Relaxed structures: TaTe2

A uniaxial stress strained TaTe2 along [100]. Positive strain is tensile. The atoms and the rest of the lattice relaxed, so that the only stress is the imposed one.

TaTe2 (C2/m), relaxed in PBE+D3(BJ) (VASP):
{"group": "C2/m", "cell": {"a": 14.498, "b": 3.605, "c": 9.248, "beta": 110.08}, "sites": [["Ta", "2a", 0, 0, 0], ["Ta", "4i", 0.1375, 0.5, 0.2886], ["Te", "4i", 0.0007, 0, 0.3111], ["Te", "4i", 0.1516, 0.5, 0.0081], ["Te", "4i", 0.2021, 0.5, 0.6212]]}

TaTe2 (C2/m), -2% uniaxial strain along [100], relaxed in PBE+D3(BJ) (VASP):
{"group": "C2/m", "cell": {"a": 14.208, "b": 3.628, "c": 9.258, "beta": 109.8}, "sites": [["Ta", "2a", 0, 0, 0], ["Ta", "4i", 0.1373, 0.5, 0.2886], ["Te", "4i", 0.0018, 0, 0.6904], ["Te", "4i", 0.1534, 0.5, 0.0096], ["Te", "4i", 0.2005, 0.5, 0.62]]}

TaTe2 (C2/m), -1% uniaxial strain along [100], relaxed in PBE+D3(BJ) (VASP):
{"group": "C2/m", "cell": {"a": 14.353, "b": 3.617, "c": 9.254, "beta": 109.96}, "sites": [["Ta", "2a", 0, 0, 0], ["Ta", "4i", 0.1376, 0.5, 0.2887], ["Te", "4i", 0.0005, 0, 0.6897], ["Te", "4i", 0.1525, 0.5, 0.0089], ["Te", "4i", 0.2012, 0.5, 0.6207]]}

TaTe2 (C2/m), +1% uniaxial strain along [100], relaxed in PBE+D3(BJ) (VASP):
{"group": "C2/m", "cell": {"a": 14.641, "b": 3.596, "c": 9.243, "beta": 110.23}, "sites": [["Ta", "2a", 0, 0, 0], ["Ta", "4i", 0.1377, 0.5, 0.2886], ["Te", "4i", 0.0019, 0, 0.3118], ["Te", "4i", 0.1506, 0.5, 0.0073], ["Te", "4i", 0.203, 0.5, 0.6219]]}

TaTe2 (C2/m), +2% uniaxial strain along [100], relaxed in PBE+D3(BJ) (VASP):
{"group": "C2/m", "cell": {"a": 14.787, "b": 3.586, "c": 9.239, "beta": 110.38}, "sites": [["Ta", "2a", 0, 0, 0], ["Ta", "4i", 0.1377, 0.5, 0.2886], ["Te", "4i", 0.0031, 0, 0.3126], ["Te", "4i", 0.1495, 0.5, 0.0065], ["Te", "4i", 0.2039, 0.5, 0.6225]]}

TaTe2 (C2/m), +2% uniaxial strain along [100], other dimensions held, relaxed in PBE+D3(BJ) (VASP):
{"group": "C2/m", "cell": {"a": 14.787, "b": 3.605, "c": 9.269, "beta": 110.44}, "sites": [["Ta", "2a", 0, 0, 0], ["Ta", "4i", 0.1378, 0.5, 0.2887], ["Te", "4i", 0.0034, 0, 0.3119], ["Te", "4i", 0.1493, 0.5, 0.0072], ["Te", "4i", 0.204, 0.5, 0.6222]]}
